Relaxed structures: Ge3Si

In Ge3Si, every Si atom was replaced by C or Sn. Each began in the structure of Ge3Si, and the atoms and the lattice relaxed within its symmetry.

Ge3Si (C2/m), relaxed in PBEsol:
{"group": "C2/m", "cell": {"a": 14.715, "b": 3.95, "c": 6.834, "beta": 117.63}, "sites": [["Ge", "4i", 0.0294, 0.5, 0.8582], ["Ge", "4i", 0.2167, 0, 0.5503], ["Ge", "4i", 0.2178, 0.5, 0.0509], ["Si", "4i", 0.031, 0, 0.3685]]}

Ge3Sn (C2/m), relaxed in PBEsol:
{"group": "C2/m", "cell": {"a": 15.459, "b": 4.158, "c": 7.204, "beta": 117.41}, "sites": [["Ge", "4i", 0.0391, 0.5, 0.8867], ["Ge", "4i", 0.2217, 0.5, 0.0583], ["Ge", "4i", 0.222, 0, 0.5529], ["Sn", "4i", 0.031, 0, 0.3503]]}
